Relaxed structures: SiS

In SiS, a fraction x of the S atoms was replaced by Se. Every composition used one cell of 8 atoms with 4 of these sites, and the atoms and the lattice relaxed.

SiS (C2/m), relaxed in r2SCAN+rVV10 (our DFT code):
{"group": "C2/m", "cell": {"a": 4.596, "b": 11.748, "c": 3.948, "beta": 116.73}, "sites": [["S", "4h", 0, 0.3599, 0.5], ["Si", "4i", 0.1594, 0, 0.3322]]}

SiS (C2/m), relaxed in LDA (VASP) (doubtful: it relaxed to a cell whose proportions differ from the given one's by over 8%):
{"group": "C2/m", "cell": {"a": 4.679, "b": 10.686, "c": 3.925, "beta": 117.04}, "sites": [["S", "4h", 0, 0.3481, 0.5], ["Si", "4i", 0.1583, 0, 0.3335]]}

SiS (C2/m), relaxed in vdW-DF2 (VASP):
{"group": "C2/m", "cell": {"a": 4.715, "b": 11.861, "c": 4.032, "beta": 116.38}, "sites": [["S", "4h", 0, 0.3603, 0.5], ["Si", "4i", 0.1566, 0, 0.3302]]}

Si4SeS3 (C2), relaxed in rVV10 (our DFT code):
{"group": "C2", "cell": {"a": 7.219, "b": 11.719, "c": 4.698, "beta": 98.95}, "sites": [["S", "2a", 0, 0.7463, 0], ["S", "2b", 0, 0.2463, 0.5], ["S", "2b", 0, 0.9643, 0.5], ["Se", "2a", 0, 0.4511, 0], ["Si", "4c", 0.0837, 0.1054, 0.243], ["Si", "4c", 0.0854, 0.6072, 0.7387]]}

Si4SeS3 (C2), relaxed in LDA (VASP) (doubtful: it relaxed to a cell whose proportions differ from the given one's by over 8%):
{"group": "C2", "cell": {"a": 7.101, "b": 11.068, "c": 4.683, "beta": 99.25}, "sites": [["S", "2a", 0, 0.7523, 0], ["S", "2b", 0, 0.252, 0.5], ["S", "2b", 0, 0.9581, 0.5], ["Se", "2a", 0, 0.4455, 0], ["Si", "4c", 0.083, 0.1052, 0.2427], ["Si", "4c", 0.0847, 0.6074, 0.7386]]}

Si4SeS3 (C2), relaxed in vdW-DF2 (VASP):
{"group": "C2", "cell": {"a": 7.345, "b": 12.164, "c": 4.744, "beta": 99.18}, "sites": [["S", "2a", 0, 0.741, 0], ["S", "2b", 0, 0.2418, 0.5], ["S", "2b", 0, 0.9695, 0.5], ["Se", "2a", 0, 0.4553, 0], ["Si", "4c", 0.0844, 0.1058, 0.2426], ["Si", "4c", 0.0864, 0.6069, 0.7379]]}

Si2SeS (C2), relaxed in r2SCAN+rVV10 (our DFT code):
{"group": "C2", "cell": {"a": 4.647, "b": 12.154, "c": 3.964, "beta": 116.67}, "sites": [["S", "2b", 0, 0.7763, 0.5], ["Se", "2b", 0, 0.4942, 0.5], ["Si", "4c", 0.156, 0.1429, 0.3307]]}

Si2SeS (C2), relaxed in rVV10 (our DFT code):
{"group": "C2", "cell": {"a": 4.734, "b": 11.862, "c": 3.998, "beta": 116.59}, "sites": [["S", "2b", 0, 0.7803, 0.5], ["Se", "2b", 0, 0.4893, 0.5], ["Si", "4c", 0.1544, 0.1433, 0.3301]]}

Si2SeS (C2), relaxed in LDA (VASP) (doubtful: it relaxed to a cell whose proportions differ from the given one's by over 8%):
{"group": "C2", "cell": {"a": 4.72, "b": 11.189, "c": 3.935, "beta": 116.8}, "sites": [["S", "2b", 0, 0.7861, 0.5], ["Se", "2b", 0, 0.4834, 0.5], ["Si", "4c", 0.1549, 0.1433, 0.3316]]}

Si2SeS (C2), relaxed in vdW-DF2 (VASP):
{"group": "C2", "cell": {"a": 4.783, "b": 12.338, "c": 4.056, "beta": 116.15}, "sites": [["S", "2b", 0, 0.7752, 0.5], ["Se", "2b", 0, 0.4941, 0.5], ["Si", "4c", 0.1529, 0.1434, 0.3282]]}

Si4Se3S (C2), relaxed in rVV10 (our DFT code):
{"group": "C2", "cell": {"a": 7.265, "b": 12.109, "c": 4.766, "beta": 99.61}, "sites": [["S", "2b", 0, 0.2411, 0.5], ["Se", "2a", 0, 0.4566, 0], ["Se", "2a", 0, 0.7541, 0], ["Se", "2b", 0, 0.9564, 0.5], ["Si", "4c", 0.0843, 0.107, 0.2403], ["Si", "4c", 0.0865, 0.6054, 0.736]]}

Si4Se3S (C2), relaxed in LDA (VASP) (doubtful: it relaxed to a cell whose proportions differ from the given one's by over 8%):
{"group": "C2", "cell": {"a": 7.141, "b": 11.547, "c": 4.729, "beta": 99.61}, "sites": [["S", "2b", 0, 0.2459, 0.5], ["Se", "2a", 0, 0.4519, 0], ["Se", "2a", 0, 0.7584, 0], ["Se", "2b", 0, 0.9519, 0.5], ["Si", "4c", 0.0836, 0.1072, 0.2402], ["Si", "4c", 0.0858, 0.6052, 0.7361]]}

Si4Se3S (C2), relaxed in vdW-DF2 (VASP):
{"group": "C2", "cell": {"a": 7.415, "b": 12.627, "c": 4.817, "beta": 99.75}, "sites": [["S", "2b", 0, 0.2353, 0.5], ["Se", "2a", 0, 0.462, 0], ["Se", "2a", 0, 0.7496, 0], ["Se", "2b", 0, 0.9609, 0.5], ["Si", "4c", 0.0851, 0.1066, 0.2399], ["Si", "4c", 0.0876, 0.6059, 0.735]]}

SiSe (C2/m), relaxed in r2SCAN+rVV10 (our DFT code):
{"group": "C2/m", "cell": {"a": 4.704, "b": 12.558, "c": 3.979, "beta": 116.63}, "sites": [["Se", "4h", 0, 0.358, 0.5], ["Si", "4i", 0.1525, 0, 0.3293]]}

SiSe (C2/m), relaxed in LDA (VASP) (doubtful: it relaxed to a cell whose proportions differ from the given one's by over 8%):
{"group": "C2/m", "cell": {"a": 4.769, "b": 11.67, "c": 3.947, "beta": 116.69}, "sites": [["Se", "4h", 0, 0.3487, 0.5], ["Si", "4i", 0.1515, 0, 0.33]]}

SiSe (C2/m), relaxed in vdW-DF2 (VASP):
{"group": "C2/m", "cell": {"a": 4.864, "b": 12.771, "c": 4.077, "beta": 115.89}, "sites": [["Se", "4h", 0, 0.3582, 0.5], ["Si", "4i", 0.149, 0, 0.3263]]}
